Relaxed structures from a DFT study of P on O's site in CeO2 (Fm-3m)

They can include metastable forms and reference structures, such as a clean host or a free molecule. Learned potentials proposed many of the starting structures, and made any amorphous part.

A periodic cell (Ce20O39P, charge +7), relaxed in HSE06:
60
Lattice="-2.7188 5.4377 8.1565 8.1565 5.4377 2.7188 -8.1565 5.4377 -2.7188" pbc="T T T"
O -5.194 6.581 -1.471
P -5.708 7.399 -0.27
Ce -2.557 2.669 -0.067
Ce -5.396 4.699 0.003
Ce -2.566 8.45 0.029
O -6.866 6.633 0.403
O -4.586 7.313 0.768
O 1.385 9.256 1.322
O -3.953 4.125 1.439
O -1.233 4.191 1.364
O 1.273 6.457 1.377
O -1.559 6.91 1.404
O -1.281 9.617 1.352
O -4.012 9.703 1.406
O 1.878 3.258 1.864
Ce -2.653 10.935 2.708
Ce -0.325 2.904 2.827
Ce -2.707 5.484 2.818
Ce 2.816 5.553 2.779
Ce -0.061 8.062 2.761
Ce -5.433 8.387 2.853
O -4.069 6.867 3.904
O 4.189 6.894 4.021
O 6.989 6.886 4.023
O -1.475 4.177 4.122
O 1.461 6.747 4.099
O -1.322 6.819 4.137
O 1.323 9.393 4.084
O -1.37 9.543 4.092
O -9.464 9.56 4.075
O -4.076 9.579 4.11
O -4.012 12.244 4.071
O -1.322 12.308 4.106
O 1.266 4.009 4.227
O -6.757 9.578 4.153
Ce -2.7 8.192 5.432
Ce -5.366 10.847 5.4
Ce -0.091 10.875 5.397
Ce 0.045 5.46 5.485
Ce 2.828 8.101 5.492
Ce -2.767 13.646 5.464
O 1.288 12.312 6.545
O -4.037 6.83 6.711
O 1.389 9.621 6.669
O 1.455 6.864 6.847
O -6.684 9.398 6.782
O 4.054 9.54 6.85
O -4.027 9.572 6.775
O -1.331 9.628 6.835
O -4.303 12.323 6.805
O -1.481 12.292 6.785
O -1.328 6.875 6.882
Ce 0.133 8.338 7.804
Ce -0.005 13.498 8.036
Ce -2.665 5.425 8.061
Ce 2.729 10.916 8.094
Ce -2.882 11.039 8.078
O 1.528 9.448 9.393
O 1.349 12.185 9.427
O 4.191 9.629 9.543

A periodic cell (Ce20O39P, charge +6, net moment 1 μB), relaxed in HSE06:
60
Lattice="-2.7188 5.4377 8.1565 8.1565 5.4377 2.7188 -8.1565 5.4377 -2.7188" pbc="T T T"
P -7.017 6.505 -1.739
O -6.787 5.008 -1.453
O -4.095 4.078 -1.286
O -4.284 6.859 -1.292
Ce -2.742 2.774 -0.091
Ce -0.029 5.431 0.018
Ce -2.84 8.028 0.053
Ce -5.244 5.364 0.279
O -6.777 6.844 1.196
O -1.418 9.441 1.244
O -0.351 1.352 1.255
O 1.336 7.061 1.331
O -4.024 4.012 1.406
O -1.36 4.015 1.409
O 1.396 4.147 1.386
O -4.123 9.469 1.364
O -1.343 6.725 1.524
O -4.035 6.753 1.456
Ce 2.787 5.508 2.698
Ce -5.441 8.189 2.716
Ce -2.685 5.402 2.818
Ce -0.06 8.052 2.842
Ce -2.806 10.766 2.755
Ce -0.006 2.995 2.922
O -1.413 12.248 3.944
O 4.334 6.742 4.013
O -1.414 9.51 4.022
O 1.363 9.47 4
O -4.086 6.84 4.085
O 1.439 6.781 4.078
O -9.643 9.414 4.083
O -4.109 9.521 4.097
O -6.834 9.569 4.134
O -4.131 12.173 4.07
O -1.329 4.125 4.169
O 1.367 4.169 4.174
O -1.306 6.829 4.377
Ce -0.05 10.892 5.314
Ce -2.749 13.426 5.331
Ce 2.761 8.127 5.433
Ce -2.795 8.241 5.426
Ce 0.104 5.453 5.509
Ce -5.512 10.889 5.485
O -1.32 9.457 6.733
O 4.116 9.501 6.736
O 1.417 9.631 6.689
O -1.395 12.143 6.712
O 1.313 12.299 6.679
O -4.105 6.685 6.763
O 1.332 6.893 6.798
O -4.091 9.466 6.805
O -4.183 12.105 6.886
O -1.337 6.735 7.627
Ce 2.683 10.981 7.996
Ce 0.227 8.495 8.094
Ce 0.016 13.532 8.058
O 3.849 9.237 9.281
O 1.337 12.292 9.405
O 1.365 9.646 9.506
Ce 4.995 10.398 10.451

A periodic cell (Ce20O39P, charge +5), relaxed in HSE06:
60
Lattice="-2.7188 5.4377 8.1565 8.1565 5.4377 2.7188 -8.1565 5.4377 -2.7188" pbc="T T T"
P -7.059 6.59 -1.695
O -6.839 5.033 -1.463
O -4.112 4.068 -1.302
O -4.129 6.831 -1.317
Ce -2.74 2.771 -0.078
Ce -0.015 5.441 0.012
Ce -2.808 8.03 0.043
Ce -5.275 5.407 0.222
O -0.467 1.323 1.232
O -6.79 6.832 1.303
O 1.328 7.117 1.329
O -1.41 9.423 1.251
O -4.048 4.041 1.379
O -1.37 4.006 1.399
O 1.384 4.236 1.388
O 4.071 4.174 1.359
O -4.048 6.766 1.431
O -4.112 9.485 1.372
O -1.347 6.717 1.517
Ce 2.788 5.508 2.708
Ce -5.434 8.18 2.725
Ce -2.693 5.394 2.795
Ce -0.061 8.069 2.835
Ce -2.785 10.766 2.75
Ce 0.016 2.962 2.891
O 4.328 6.762 4.033
O -1.404 9.505 4.032
O 1.365 9.479 3.998
O -1.411 12.239 3.953
O -1.319 4.111 4.135
O -4.08 6.823 4.073
O 1.439 6.782 4.076
O -9.623 9.411 4.055
O -4.088 9.512 4.101
O -6.822 9.563 4.123
O -4.136 12.173 4.067
O 1.372 4.153 4.163
O -1.307 6.823 4.372
Ce -0.032 10.89 5.342
Ce -2.737 13.429 5.33
Ce 2.751 8.139 5.425
Ce -2.791 8.222 5.438
Ce 0.097 5.439 5.498
Ce -5.497 10.89 5.484
O -4.127 6.682 6.741
O -1.334 9.449 6.75
O 4.114 9.489 6.72
O 1.402 9.604 6.716
O -1.363 12.145 6.719
O 1.333 12.29 6.73
O 1.311 6.878 6.791
O -4.1 9.463 6.806
O -4.108 12.114 6.866
O -1.413 6.738 7.604
Ce 2.677 10.956 8.014
Ce 0.192 8.435 8.126
Ce 0.026 13.548 8.072
O 3.866 9.25 9.281
O 1.327 12.274 9.436
Ce 5.032 10.424 10.464

A periodic cell (Ce20O39P, charge +4, net moment 1 μB), relaxed in HSE06:
60
Lattice="-2.7188 5.4377 8.1565 8.1565 5.4377 2.7188 -8.1565 5.4377 -2.7188" pbc="T T T"
O -4.214 6.85 -1.351
O -4.068 4.107 -1.335
Ce -2.722 2.758 -0.085
Ce 0.001 5.433 0.016
Ce -2.845 8.021 0.048
Ce -5.416 5.333 0.071
P 0.993 1.412 0.906
O -0.553 1.472 1.155
O -6.834 6.859 1.238
O -4.104 4.037 1.317
O 1.349 6.784 1.328
O -1.493 9.456 1.318
O 1.301 9.466 1.347
O -1.401 4.068 1.401
O 1.393 4.099 1.394
O -4.109 6.716 1.366
O -4.164 9.45 1.374
O -1.367 6.776 1.474
Ce -2.729 5.431 2.733
Ce 2.77 5.497 2.695
Ce -5.461 8.156 2.714
Ce 0.02 8.136 2.755
Ce -2.818 10.754 2.767
Ce -0.037 3.014 2.95
O -4.057 6.838 4.043
O 1.48 6.838 4.044
O 4.346 6.759 4.042
O -9.548 9.462 4.01
O -1.397 9.54 4.041
O -1.432 12.277 3.955
O -1.357 4.161 4.128
O -4.094 9.509 4.103
O 1.341 9.533 4.073
O -6.815 9.585 4.124
O -4.143 12.189 4.073
O 1.339 4.196 4.172
O -1.285 6.853 4.367
Ce -2.761 13.467 5.342
Ce -2.753 8.216 5.426
Ce 2.769 8.169 5.403
Ce -0.033 10.924 5.356
Ce 0.095 5.479 5.497
Ce -5.491 10.89 5.471
O -4.091 6.653 6.732
O -1.289 9.515 6.749
O 4.123 9.503 6.72
O 1.452 9.641 6.735
O -1.406 12.202 6.726
O 1.337 12.306 6.728
O 1.312 6.908 6.766
O -4.06 9.434 6.806
O -4.162 12.104 6.857
O -1.459 6.86 7.514
Ce -2.961 15.763 7.932
Ce 0.266 8.49 8.092
Ce 2.757 10.986 8.079
Ce -0.024 13.578 8.139
O 3.957 9.272 9.369
O 1.407 9.64 9.518
O 1.345 12.319 9.47

A periodic cell (Ce20O39P, charge +3), relaxed in HSE06:
60
Lattice="-2.7188 5.4377 8.1565 8.1565 5.4377 2.7188 -8.1565 5.4377 -2.7188" pbc="T T T"
O -4.204 6.841 -1.358
O -4.06 4.102 -1.334
Ce -2.704 2.752 -0.068
Ce -5.427 5.326 0.046
Ce 0.003 5.454 0.019
Ce -2.837 8.034 0.038
P 1.017 1.374 0.928
O -0.58 1.491 1.158
O -6.826 6.851 1.242
O -4.106 4.035 1.327
O 1.351 6.777 1.325
O -1.494 9.454 1.343
O -1.403 4.095 1.387
O 1.401 4.178 1.41
O 4.131 4.191 1.378
O -4.104 6.724 1.362
O 1.32 9.37 1.37
O -4.155 9.454 1.382
O -1.369 6.784 1.473
Ce -2.735 5.436 2.731
Ce 2.769 5.501 2.704
Ce -5.454 8.152 2.717
Ce 0.021 8.124 2.756
Ce -2.797 10.759 2.781
Ce -0.014 3.005 2.893
O -4.055 6.831 4.047
O -9.517 9.464 4.008
O -1.427 12.269 3.966
O -1.355 4.152 4.108
O 1.483 6.84 4.05
O 4.357 6.758 4.056
O -4.083 9.507 4.11
O -1.389 9.53 4.058
O 1.339 9.535 4.082
O -6.8 9.573 4.124
O -4.141 12.198 4.082
O 1.347 4.185 4.176
O -1.29 6.843 4.371
Ce -2.744 13.487 5.345
Ce 2.761 8.171 5.418
Ce -0.027 10.93 5.356
Ce 0.087 5.462 5.504
Ce -2.748 8.202 5.452
Ce -5.492 10.892 5.468
O -4.103 6.667 6.736
O 4.119 9.507 6.731
O -1.399 12.223 6.734
O 1.346 12.29 6.732
O 1.311 6.891 6.764
O -4.062 9.437 6.808
O -1.307 9.551 6.757
O 1.441 9.628 6.75
O -4.157 12.114 6.856
O -1.463 6.891 7.481
Ce -2.923 15.798 7.974
Ce 0.208 8.48 8.113
Ce 2.759 10.962 8.095
Ce -0.013 13.567 8.147
O 3.984 9.286 9.385
O 1.349 12.307 9.483

A periodic cell (Ce20O39P, charge +2, net moment 1 μB), relaxed in HSE06:
60
Lattice="-2.7188 5.4377 8.1565 8.1565 5.4377 2.7188 -8.1565 5.4377 -2.7188" pbc="T T T"
O -3.99 4.077 -1.295
P -6.445 6.806 -1.335
O -4.84 6.828 -1.325
Ce -2.625 2.661 -0.015
Ce -0.028 5.476 0.015
Ce -2.736 8.184 0.066
Ce -5.346 5.103 0.272
O 1.355 4.166 1.309
O -4.099 9.45 1.339
O -1.399 9.502 1.302
O -1.367 4.126 1.378
O -4.019 6.703 1.354
O -6.779 6.779 1.388
O -1.328 6.826 1.356
O 1.381 6.797 1.368
O 1.377 9.443 1.374
O -4.006 3.93 1.468
Ce 2.73 5.438 2.691
Ce -5.457 8.142 2.703
Ce 0.023 8.133 2.706
Ce -2.673 10.86 2.694
Ce -0.099 2.892 2.815
Ce -2.696 5.474 2.754
O -1.343 9.569 4.001
O -1.371 4.136 4.108
O 1.341 4.08 4.093
O 1.416 6.75 4.104
O 4.18 6.716 4.07
O -4.081 6.798 4.058
O -1.337 6.83 4.063
O 6.977 6.807 4.052
O 1.362 9.404 4.134
O -9.51 9.547 4.066
O -4.076 9.498 4.066
O -6.787 9.555 4.096
O -4.034 12.176 4.083
O -1.371 12.312 4.072
Ce -2.689 8.17 5.395
Ce -5.383 10.765 5.387
Ce -0.022 10.99 5.362
Ce -2.76 13.595 5.44
Ce 0.022 5.493 5.475
Ce 2.787 8.043 5.489
O -1.332 6.87 6.735
O 1.418 9.645 6.707
O -1.35 9.652 6.676
O -4.071 6.756 6.758
O 1.432 6.855 6.849
O -4.016 9.472 6.787
O 4.094 9.489 6.845
O -4.356 12.208 6.807
O -1.474 12.301 6.803
O 1.313 12.303 6.793
Ce 0.062 8.485 7.876
Ce 2.728 10.918 8.133
Ce -0.011 13.597 8.177
O 1.407 9.526 9.461
O 4.083 9.483 9.52
O 1.377 12.244 9.513
Ce 5.368 10.751 10.752

A periodic cell (Ce20O39P, charge +1), relaxed in HSE06:
60
Lattice="-2.7188 5.4377 8.1565 8.1565 5.4377 2.7188 -8.1565 5.4377 -2.7188" pbc="T T T"
O -4.005 4.071 -1.299
P -6.463 6.808 -1.349
O -4.789 6.823 -1.328
Ce -2.631 2.665 -0.01
Ce -0.039 5.472 0.013
Ce -2.747 8.19 0.057
Ce -5.367 5.132 0.265
O 1.343 4.212 1.294
O -1.333 6.822 1.336
O -4.098 9.454 1.345
O -1.406 9.5 1.314
O -1.374 4.121 1.368
O -4.024 6.711 1.361
O 1.376 6.8 1.366
O 4.088 6.801 1.383
O 1.355 9.404 1.391
O -4.027 3.938 1.456
O -6.792 6.754 1.482
Ce 2.724 5.437 2.692
Ce -2.697 5.458 2.739
Ce -5.46 8.137 2.72
Ce 0.013 8.135 2.701
Ce -2.672 10.869 2.695
Ce -0.058 2.861 2.804
O -1.348 6.815 4.015
O -1.359 9.557 4.01
O -1.37 4.133 4.104
O 1.357 4.073 4.092
O 1.407 6.745 4.097
O 4.166 6.724 4.084
O -4.087 6.795 4.061
O 6.953 6.808 4.055
O 1.355 9.406 4.138
O -4.087 9.504 4.062
O -9.496 9.551 4.069
O -6.787 9.554 4.093
O -4.048 12.189 4.083
O -1.376 12.293 4.081
Ce -2.705 8.165 5.389
Ce -5.413 10.779 5.393
Ce -0.033 10.982 5.385
Ce -2.757 13.603 5.429
Ce 0.012 5.485 5.454
Ce 2.776 8.05 5.482
O -1.343 6.892 6.643
O -1.364 9.646 6.685
O 1.409 9.636 6.727
O -4.084 6.771 6.761
O 1.419 6.851 6.829
O -4.033 9.482 6.783
O 4.09 9.491 6.836
O -4.369 12.216 6.789
O -1.481 12.304 6.806
O 1.312 12.298 6.848
Ce 0.05 8.456 7.887
Ce 2.732 10.916 8.153
Ce -0.013 13.598 8.19
O 1.402 9.53 9.469
O 4.092 9.484 9.513
Ce 5.402 10.773 10.766

A periodic cell (Ce20O39P, net moment 1 μB), relaxed in HSE06:
60
Lattice="-2.7188 5.4377 8.1565 8.1565 5.4377 2.7188 -8.1565 5.4377 -2.7188" pbc="T T T"
P -6.795 6.797 -1.364
O -4.119 6.783 -1.353
O -4.022 4.038 -1.31
Ce -2.647 2.663 -0.002
Ce 0.005 5.445 0.011
Ce -2.79 8.103 -0.005
Ce -5.324 5.262 0.143
O -1.36 6.794 1.33
O -4.116 9.473 1.34
O -1.417 9.477 1.305
O -4.034 4.011 1.397
O -1.377 4.108 1.394
O 1.359 4.196 1.356
O -4.065 6.746 1.393
O 1.359 6.798 1.356
O 4.078 6.794 1.38
O 1.359 9.404 1.356
O -6.807 6.829 1.492
Ce 2.714 5.445 2.701
Ce -2.713 5.48 2.742
Ce -5.462 8.177 2.739
Ce 0.012 8.156 2.688
Ce -2.708 10.857 2.69
Ce -0.105 2.896 2.861
O -1.351 6.838 4.019
O -1.349 9.562 4.028
O -1.392 4.145 4.119
O 1.323 4.126 4.123
O -4.078 6.819 4.074
O 1.382 6.808 4.074
O 4.121 6.759 4.085
O 6.838 6.783 4.066
O -9.548 9.498 4.059
O -4.079 9.52 4.075
O 1.39 9.496 4.093
O -6.807 9.562 4.121
O -4.078 12.216 4.076
O -1.397 12.288 4.086
Ce 2.761 8.112 5.44
Ce -2.696 8.177 5.411
Ce -0.003 10.946 5.395
Ce -2.76 13.552 5.429
Ce 0.002 5.505 5.473
Ce -5.449 10.857 5.459
O -1.35 6.829 6.656
O -1.323 9.565 6.745
O 1.392 9.584 6.75
O -4.091 6.747 6.758
O 1.394 6.851 6.783
O -4.041 9.474 6.81
O 4.078 9.513 6.794
O -4.122 12.197 6.784
O -1.383 12.247 6.794
O 1.351 12.275 6.85
Ce 0.103 8.334 8.007
Ce -2.835 16.138 8.008
Ce 2.715 10.919 8.128
Ce -0.013 13.595 8.18
O 4.034 9.449 9.472
O 1.376 9.546 9.474

A periodic cell (Ce20O39P, charge -1), relaxed in HSE06:
60
Lattice="-2.7188 5.4377 8.1565 8.1565 5.4377 2.7188 -8.1565 5.4377 -2.7188" pbc="T T T"
P -6.797 6.8 -1.363
O -4.035 4.046 -1.329
Ce -2.69 2.671 0.002
Ce 0.025 5.437 0.009
Ce -2.748 8.11 -0.008
Ce -5.327 5.306 0.106
O -1.358 6.792 1.328
O -4.112 9.485 1.348
O -1.403 9.484 1.323
O -4.044 4.027 1.39
O -1.375 4.102 1.382
O 1.359 4.205 1.356
O -4.062 6.763 1.389
O 1.359 6.8 1.356
O 4.077 6.792 1.384
O 1.359 9.395 1.356
O -6.806 6.819 1.511
Ce 2.693 5.438 2.704
Ce -2.714 5.473 2.733
Ce -5.467 8.17 2.733
Ce 0.011 8.163 2.69
Ce -2.736 10.867 2.686
Ce -0.11 2.857 2.827
O -1.373 6.832 4.009
O -1.352 9.553 4.042
O -1.394 4.137 4.109
O 1.326 4.117 4.119
O -4.078 6.81 4.074
O 1.332 6.808 4.074
O 4.012 6.769 4.089
O 6.641 6.782 4.066
O -9.542 9.498 4.061
O -4.079 9.519 4.075
O 1.384 9.499 4.09
O -6.805 9.552 4.108
O -4.079 12.228 4.075
O -1.393 12.275 4.092
Ce 2.735 8.127 5.429
Ce -2.69 8.17 5.417
Ce 0.006 10.929 5.405
Ce -2.736 13.566 5.439
Ce -0.005 5.491 5.463
Ce -5.421 10.867 5.463
O -1.351 6.818 6.637
O -4.095 6.763 6.761
O 1.392 6.837 6.778
O -4.045 9.486 6.801
O 4.077 9.519 6.794
O -1.326 9.554 6.75
O 1.394 9.574 6.76
O -6.641 12.219 6.803
O -4.012 12.206 6.78
O -1.332 12.245 6.795
O 1.373 12.269 6.86
Ce 0.109 8.294 8.042
Ce 2.714 10.911 8.136
Ce -0.011 13.6 8.179
O 1.374 9.539 9.487
O 4.043 9.464 9.478
Ce 5.326 10.744 10.762

A periodic cell (Ce20O39P, net moment 1 μB), relaxed in HSE06:
60
Lattice="-2.7188 5.4377 8.1565 8.1565 5.4377 2.7188 -8.1565 5.4377 -2.7188" pbc="T T T"
P -6.45 6.814 -1.344
O -4.777 6.862 -1.306
Ce -2.625 2.668 -0.007
Ce -0.029 5.479 0.018
Ce -2.764 8.175 0.045
Ce -5.373 5.131 0.259
O 1.372 4.203 1.279
O -1.348 6.839 1.333
O -4.105 9.432 1.327
O -1.424 9.494 1.314
O -1.323 4.18 1.425
O -4.031 6.7 1.36
O 1.354 6.804 1.374
O 1.336 9.403 1.396
O -4.058 3.97 1.503
O -6.796 6.753 1.469
Ce 2.723 5.432 2.681
Ce -2.692 5.464 2.747
Ce -5.451 8.138 2.711
Ce 0.006 8.136 2.695
Ce -2.679 10.858 2.696
Ce -0.061 2.852 2.808
O -4.089 6.806 4.043
O -1.352 6.815 4.02
O -4.087 9.503 4.046
O -1.361 9.556 4.011
O -1.372 4.125 4.135
O 1.352 4.071 4.078
O 1.384 6.747 4.097
O 4.109 6.67 4.13
O 7.026 6.755 4.115
O 1.347 9.403 4.136
O -6.78 9.55 4.063
O -9.49 9.556 4.083
O -4.04 12.192 4.1
O -1.383 12.292 4.101
Ce -2.698 8.168 5.393
Ce -5.41 10.782 5.395
Ce -0.027 10.982 5.385
Ce -2.763 13.6 5.444
Ce 0.017 5.486 5.457
Ce 2.778 8.04 5.479
O -1.316 6.903 6.648
O -4.026 6.722 6.702
O -3.979 9.545 6.73
O 1.423 9.634 6.718
O -1.335 9.651 6.684
O 1.429 6.85 6.834
O -6.778 9.56 6.792
O -4.364 12.222 6.8
O -1.47 12.31 6.815
O 1.319 12.303 6.823
O 4.097 9.49 6.856
Ce 0.06 8.46 7.885
Ce 2.741 10.915 8.149
Ce -2.753 16.206 8.061
Ce -0.003 13.602 8.189
O 1.425 9.522 9.458
O 4.096 9.471 9.53
O 1.31 12.19 9.488

A periodic cell (Ce20O39P, charge +7), relaxed in DD-RSH-CAM:
60
Lattice="-2.7188 5.4377 8.1565 8.1565 5.4377 2.7188 -8.1565 5.4377 -2.7188" pbc="T T T"
O -5.186 6.602 -1.456
P -5.704 7.42 -0.271
Ce -2.559 2.673 -0.071
Ce -5.403 4.717 -0.002
Ce -2.562 8.456 0.036
O -6.852 6.65 0.389
O -4.595 7.349 0.764
O 1.394 9.257 1.32
O -1.281 9.605 1.346
O -3.971 4.139 1.44
O -1.236 4.177 1.357
O 1.258 6.458 1.386
O -1.568 6.9 1.407
O -4.001 9.712 1.409
O 1.879 3.264 1.86
Ce -2.646 10.936 2.705
Ce -0.324 2.901 2.825
Ce -2.703 5.471 2.828
Ce 2.821 5.574 2.786
Ce -0.058 8.061 2.768
Ce -5.433 8.389 2.863
O -4.053 6.862 3.902
O 4.182 6.905 4.02
O 6.978 6.877 4.028
O -1.481 4.17 4.116
O 1.467 6.748 4.097
O -1.31 6.812 4.149
O 1.318 9.398 4.077
O -1.38 9.537 4.083
O -9.463 9.56 4.064
O -4.083 9.577 4.11
O -4.006 12.241 4.07
O -1.308 12.31 4.11
O 1.26 4 4.228
O -6.757 9.57 4.154
Ce -2.696 8.182 5.432
Ce -5.351 10.834 5.391
Ce -0.105 10.863 5.415
Ce 0.049 5.454 5.483
Ce 2.83 8.106 5.491
Ce -2.763 13.639 5.461
O 1.301 12.306 6.552
O -4.05 6.825 6.711
O 1.389 9.614 6.669
O 1.451 6.861 6.845
O -6.682 9.409 6.786
O -4.022 9.567 6.769
O -1.325 9.624 6.825
O -4.291 12.318 6.812
O -1.475 12.29 6.792
O -1.339 6.874 6.89
O 4.049 9.532 6.854
Ce 0.139 8.332 7.802
Ce -2.681 5.419 8.04
Ce -0.004 13.504 8.034
Ce 2.722 10.909 8.092
Ce -2.898 11.051 8.083
O 1.532 9.44 9.381
O 1.338 12.189 9.434
O 4.191 9.623 9.541

A periodic cell (Ce20O39P, charge +6, net moment 1 μB), relaxed in DD-RSH-CAM:
60
Lattice="-2.7188 5.4377 8.1565 8.1565 5.4377 2.7188 -8.1565 5.4377 -2.7188" pbc="T T T"
P -7.003 6.518 -1.736
O -6.773 5.035 -1.447
O -4.095 4.071 -1.281
O -4.267 6.85 -1.3
Ce -2.759 2.784 -0.099
Ce -0.037 5.433 0.018
Ce -2.833 8.033 0.049
Ce -5.245 5.364 0.287
O -6.778 6.843 1.215
O -1.42 9.457 1.242
O -0.324 1.365 1.261
O 1.335 7.062 1.329
O -4.027 4.02 1.409
O -1.367 4.012 1.407
O 1.394 4.155 1.392
O -4.134 9.473 1.36
O -1.346 6.725 1.511
O -4.039 6.758 1.451
Ce 2.793 5.503 2.692
Ce -5.444 8.181 2.713
Ce -2.691 5.398 2.812
Ce -2.823 10.763 2.762
Ce -0.018 2.998 2.925
Ce -0.065 8.031 2.857
O -1.417 12.247 3.944
O 4.328 6.747 4.018
O -1.415 9.509 4.026
O 1.364 9.47 3.997
O -4.091 6.835 4.082
O 1.434 6.775 4.08
O -9.643 9.42 4.089
O -4.103 9.517 4.093
O -6.826 9.559 4.132
O -4.138 12.172 4.072
O -1.339 4.122 4.163
O 1.355 4.163 4.179
O -1.304 6.83 4.362
Ce -0.056 10.888 5.307
Ce -2.755 13.428 5.334
Ce 2.76 8.127 5.436
Ce -2.802 8.254 5.416
Ce 0.119 5.441 5.5
Ce -5.52 10.897 5.489
O -1.319 9.454 6.73
O 4.112 9.498 6.737
O 1.422 9.623 6.687
O -1.394 12.144 6.71
O 1.312 12.287 6.691
O -4.097 6.685 6.769
O 1.327 6.885 6.795
O -4.093 9.474 6.8
O -4.178 12.116 6.881
O -1.327 6.744 7.642
Ce 2.693 10.974 8.001
Ce 0.02 13.507 8.042
Ce 0.233 8.503 8.083
O 3.858 9.251 9.288
O 1.339 12.278 9.409
O 1.367 9.631 9.502
Ce 5.007 10.407 10.462

A periodic cell (Ce20O39P, charge +5), relaxed in DD-RSH-CAM:
60
Lattice="-2.7188 5.4377 8.1565 8.1565 5.4377 2.7188 -8.1565 5.4377 -2.7188" pbc="T T T"
P -7.046 6.607 -1.689
O -6.827 5.062 -1.455
O -4.114 4.052 -1.296
O -4.112 6.815 -1.326
Ce -2.756 2.78 -0.087
Ce -0.021 5.444 0.01
Ce -2.803 8.034 0.035
Ce -5.276 5.403 0.229
O -0.444 1.334 1.238
O -6.794 6.825 1.321
O 1.325 7.126 1.325
O -1.409 9.437 1.251
O -1.378 4.003 1.397
O -4.049 4.05 1.383
O 1.379 4.254 1.395
O -4.053 6.772 1.423
O -4.124 9.489 1.365
O -1.353 6.716 1.505
Ce 2.795 5.5 2.704
Ce -5.436 8.171 2.721
Ce -2.7 5.39 2.79
Ce -2.802 10.762 2.758
Ce 0 2.965 2.893
Ce -0.066 8.05 2.85
O 4.327 6.768 4.038
O -1.402 9.509 4.038
O 1.37 9.472 3.994
O -1.418 12.244 3.952
O -1.329 4.113 4.13
O -4.084 6.815 4.068
O 1.436 6.771 4.073
O -9.621 9.417 4.061
O -4.076 9.504 4.095
O -6.809 9.556 4.122
O -4.144 12.169 4.071
O 1.358 4.143 4.169
O -1.303 6.827 4.359
Ce -0.037 10.888 5.332
Ce -2.745 13.432 5.336
Ce 2.75 8.137 5.427
Ce -2.796 8.236 5.429
Ce 0.114 5.428 5.491
Ce -5.503 10.899 5.489
O -4.118 6.684 6.745
O 4.109 9.482 6.723
O 1.405 9.599 6.709
O -1.361 12.142 6.714
O 1.332 12.282 6.742
O 1.305 6.876 6.785
O -1.335 9.445 6.751
O -4.103 9.475 6.801
O -4.104 12.13 6.861
O -1.407 6.745 7.621
Ce 2.688 10.949 8.019
Ce 0.196 8.441 8.112
Ce 0.033 13.525 8.059
O 3.874 9.267 9.29
O 1.329 12.255 9.439
O 1.352 9.593 9.509
Ce 5.045 10.434 10.478

A periodic cell (Ce20O39P, charge +4, net moment 1 μB), relaxed in DD-RSH-CAM:
60
Lattice="-2.7188 5.4377 8.1565 8.1565 5.4377 2.7188 -8.1565 5.4377 -2.7188" pbc="T T T"
O -4.193 6.847 -1.364
O -4.071 4.101 -1.325
Ce -2.73 2.766 -0.09
Ce 0 5.438 0.017
Ce -2.846 8.023 0.04
Ce -5.405 5.332 0.081
P 1.036 1.409 0.94
O -0.509 1.45 1.175
O -4.1 4.043 1.325
O 1.348 6.787 1.317
O -6.83 6.867 1.253
O 1.291 9.44 1.337
O -1.497 9.473 1.305
O -1.398 4.065 1.398
O 1.395 4.137 1.404
O -4.108 6.72 1.363
O -4.167 9.454 1.37
O -1.372 6.784 1.47
Ce -2.736 5.432 2.733
Ce 2.765 5.502 2.687
Ce 0.025 8.133 2.748
Ce -5.466 8.151 2.715
Ce -2.827 10.754 2.773
Ce -0.042 3.012 2.94
O -4.067 6.841 4.043
O 1.476 6.844 4.036
O 4.348 6.761 4.048
O -9.557 9.475 4.012
O -1.392 9.531 4.038
O -1.432 12.274 3.956
O -1.366 4.151 4.119
O -4.085 9.51 4.1
O 1.348 9.542 4.063
O -6.814 9.569 4.125
O -4.151 12.196 4.074
O 1.327 4.194 4.175
O -1.295 6.845 4.375
Ce -0.038 10.926 5.347
Ce -2.765 13.468 5.337
Ce -2.759 8.221 5.421
Ce 2.764 8.171 5.405
Ce 0.097 5.474 5.487
Ce -5.499 10.893 5.471
O 4.114 9.51 6.724
O 1.447 9.629 6.725
O -1.403 12.212 6.725
O 1.34 12.284 6.735
O -4.086 6.651 6.75
O 1.305 6.899 6.761
O -4.074 9.442 6.799
O -1.298 9.513 6.753
O -4.154 12.114 6.853
O -1.438 6.839 7.547
Ce -2.966 15.771 7.928
Ce 0.264 8.495 8.084
Ce 2.757 10.984 8.079
Ce -0.024 13.571 8.134
O 3.962 9.281 9.37
O 1.404 9.634 9.509
O 1.343 12.311 9.472

A periodic cell (Ce20O39P, charge +3), relaxed in DD-RSH-CAM:
60
Lattice="-2.7188 5.4377 8.1565 8.1565 5.4377 2.7188 -8.1565 5.4377 -2.7188" pbc="T T T"
O -4.182 6.836 -1.368
O -4.062 4.096 -1.321
Ce -2.71 2.76 -0.077
Ce 0.004 5.46 0.02
Ce -2.837 8.037 0.035
Ce -5.421 5.321 0.055
P 1.05 1.371 0.951
O -0.554 1.487 1.167
O -4.102 4.04 1.335
O 1.349 6.77 1.316
O -6.828 6.86 1.258
O -1.494 9.472 1.33
O -1.402 4.097 1.384
O 1.401 4.2 1.419
O -4.106 6.722 1.356
O 1.313 9.337 1.368
O -4.163 9.453 1.375
O -1.371 6.793 1.476
Ce -2.741 5.437 2.728
Ce 2.768 5.502 2.695
Ce -5.46 8.145 2.716
Ce 0.028 8.121 2.751
Ce -2.809 10.752 2.785
Ce -0.018 3.004 2.883
O -4.062 6.835 4.044
O 1.485 6.846 4.039
O -9.523 9.483 4.014
O -1.431 12.26 3.966
O -1.366 4.136 4.099
O 4.365 6.761 4.06
O -4.07 9.51 4.106
O -1.382 9.521 4.056
O 1.348 9.546 4.076
O -6.794 9.554 4.13
O -4.148 12.206 4.087
O 1.33 4.186 4.18
O -1.294 6.83 4.384
Ce -0.031 10.929 5.348
Ce -2.748 13.49 5.346
Ce -2.75 8.208 5.447
Ce 2.757 8.172 5.421
Ce 0.091 5.454 5.5
Ce -5.498 10.897 5.473
O -4.103 6.672 6.742
O 4.111 9.515 6.737
O 1.437 9.61 6.739
O -1.395 12.236 6.732
O 1.348 12.268 6.738
O 1.306 6.879 6.76
O -4.07 9.444 6.8
O -1.311 9.557 6.762
O -4.151 12.125 6.858
O -1.454 6.894 7.495
Ce -2.917 15.814 7.983
Ce 0.202 8.482 8.104
Ce 2.762 10.962 8.093
Ce -0.019 13.56 8.146
O 3.993 9.3 9.39
O 1.411 9.618 9.52
O 1.342 12.299 9.484
